Computed properties of BaLaFe4O7 (I-4)

This crystal was modelled from BaYbFe4O7 (I-4) by replacing Yb by La.

We optimised the atoms and lattice with plane-wave r2SCAN in VASP, keeping the symmetry. For comparison we relaxed it with PBEsol (VASP) and the machine-learned potential SevenNet-l3i5.

Computing times, on virtual CPUs of a shared Intel Xeon server
Method | k-points | One run
r2SCAN (VASP) | 5×5×5 | 4.4 min on 16 CPUs
PBEsol (VASP) | 5×5×5 | 2.6 min on 16 CPUs
mTASK (VASP) | 5×5×5 | 17 min on 16 CPUs
HSE06 (VASP) | 3×3×3 | 35 min on 16 CPUs
SevenNet-l3i5 | n/a | 1 s on 1 CPU
One run is the wall time to compute the 13-atom cell from scratch, at fixed geometry with those k-points, plus any analysis of its bands, orbitals and charges, which differs between methods.

A machine-learned potential finds that this structure, once disturbed, distorts and gains at least 29 meV per atom. The spins were started parallel, and another order may lie lower.

The crystal is tetragonal (I-4). Its primitive cell in POSCAR format:
BaLaFe4O7
1.0
-3.1605 3.1605 4.6859
3.1605 -3.1605 4.6859
3.1605 3.1605 -4.6859
O Fe Ba La
7 4 1 1
Direct
0.5 0.5 0
0.9964 0.4964 0.5
0.5036 0.0036 0.5
0.0204 0.0367 0.619
0.5986 0.9796 0.0163
0.4177 0.4014 0.381
0.9633 0.5823 0.9837
0.6305 0.3402 0.241
0.6104 0.3695 0.7096
0.0992 0.3896 0.759
0.6598 0.9008 0.2904
0 0 0
0.25 0.75 0.5

Ba has 4 O at 2.67 Å; La has 6 O at 2.38 to 2.39 Å; Fe has 4 O at 1.93 to 2.11 Å.

At 0 K, SevenNet-l3i5 finds it unstable, with imaginary vibration at the zone centre (down to 75i cm⁻¹).

Formation energy (eV/atom): r2SCAN gives −2.128, PBEsol gives −1.802
Spin moment per atom (μB): r2SCAN gives 1.31, PBEsol gives 1.31
Volume per atom (Å³): r2SCAN gives 14.40, PBEsol gives 14.08, SevenNet-l3i5 gives 15.33

It has no band gap in r2SCAN.